Relaxed structures: Sr4Mg5La

Films of Sr4Mg5La with (110) faces were cut to different thicknesses. Each has the bulk's composition, and bare surfaces. Indices refer to the conventional cell of the ordered crystal (P4/mmm). The in-plane lattice was held at the bulk's, and all atoms relaxed.

The (110) surface of Sr4Mg5La (P4/mmm), 5.7 Å film, relaxed in r2SCAN:
20
Lattice="21.0051 0 0 0 5.8317 0 0 0 15.8718" pbc="T T F"
Sr 8.37 2.916 6.242
Sr 12.635 2.916 6.242
Sr 4.06 2.916 6.307
Sr 16.945 2.916 6.307
Mg 1.985 0 6.633
Mg 19.02 0 6.633
La 0 2.916 6.696
Mg 6.241 0 6.917
Mg 10.503 0 6.936
Mg 14.764 0 6.917
Mg 10.503 2.916 8.936
Mg 6.241 2.916 8.955
Mg 14.764 2.916 8.955
La 0 0 9.176
Mg 1.985 2.916 9.239
Mg 19.02 2.916 9.239
Sr 4.06 0 9.565
Sr 8.37 0 9.629
Sr 12.635 0 9.629
Sr 16.945 0 9.565

The (110) surface of Sr4Mg5La (P4/mmm), 5.7 Å film, relaxed in PBEsol:
20
Lattice="20.5864 0 0 0 5.7436 0 0 0 15.8718" pbc="T T F"
Sr 8.197 2.872 6.272
Sr 12.389 2.872 6.272
Sr 3.963 2.872 6.357
Sr 16.623 2.872 6.357
Mg 1.927 0 6.587
Mg 18.659 0 6.587
La 0 2.872 6.754
Mg 6.114 0 6.904
Mg 10.293 0 6.927
Mg 14.472 0 6.904
Mg 10.293 2.872 8.945
Mg 6.114 2.872 8.968
Mg 14.472 2.872 8.968
La 0 0 9.117
Mg 1.927 2.872 9.285
Mg 18.659 2.872 9.285
Sr 3.963 0 9.515
Sr 16.623 0 9.515
Sr 8.197 0 9.6
Sr 12.389 0 9.6

The (110) surface of Sr4Mg5La (P4/mmm), 8.6 Å film, relaxed in r2SCAN:
30
Lattice="21.0051 0 0 0 5.8317 0 0 0 18.7436" pbc="T T F"
Sr 4.02 2.916 6.373
Sr 8.341 2.916 6.439
Sr 12.664 2.916 6.439
Sr 16.985 2.916 6.373
Mg 1.826 0 6.572
Mg 19.179 0 6.572
Mg 6.203 0 6.67
Mg 10.503 0 6.685
Mg 14.803 0 6.67
La 0 2.916 6.704
La 0 0 9.372
Sr 3.993 0 9.372
Sr 8.326 0 9.372
Sr 12.679 0 9.372
Sr 17.013 0 9.372
Mg 2.011 2.916 9.372
Mg 6.124 2.916 9.372
Mg 10.503 2.916 9.372
Mg 14.881 2.916 9.372
Mg 18.994 2.916 9.372
La 0 2.916 12.04
Mg 6.203 0 12.074
Mg 10.503 0 12.059
Mg 14.803 0 12.074
Mg 1.826 0 12.171
Mg 19.179 0 12.171
Sr 8.341 2.916 12.304
Sr 12.664 2.916 12.304
Sr 4.02 2.916 12.371
Sr 16.985 2.916 12.371

The (110) surface of Sr4Mg5La (P4/mmm), 8.6 Å film, relaxed in PBEsol:
30
Lattice="20.5864 0 0 0 5.7436 0 0 0 18.7436" pbc="T T F"
Sr 3.937 2.872 6.392
Sr 16.65 2.872 6.392
Sr 8.177 2.872 6.467
Sr 12.409 2.872 6.467
Mg 1.791 0 6.6
Mg 18.795 0 6.6
Mg 6.077 0 6.69
Mg 10.293 0 6.697
Mg 14.51 0 6.69
La 0 2.872 6.746
La 0 0 9.372
Sr 3.925 0 9.372
Sr 8.164 0 9.372
Sr 12.422 0 9.372
Sr 16.661 0 9.372
Mg 1.978 2.872 9.372
Mg 6 2.872 9.372
Mg 10.293 2.872 9.372
Mg 14.587 2.872 9.372
Mg 18.609 2.872 9.372
Mg 10.293 0 12.047
La 0 2.872 11.998
Mg 1.791 0 12.143
Mg 6.077 0 12.054
Mg 14.51 0 12.054
Mg 18.795 0 12.143
Sr 8.177 2.872 12.277
Sr 12.409 2.872 12.277
Sr 3.937 2.872 12.352
Sr 16.65 2.872 12.352
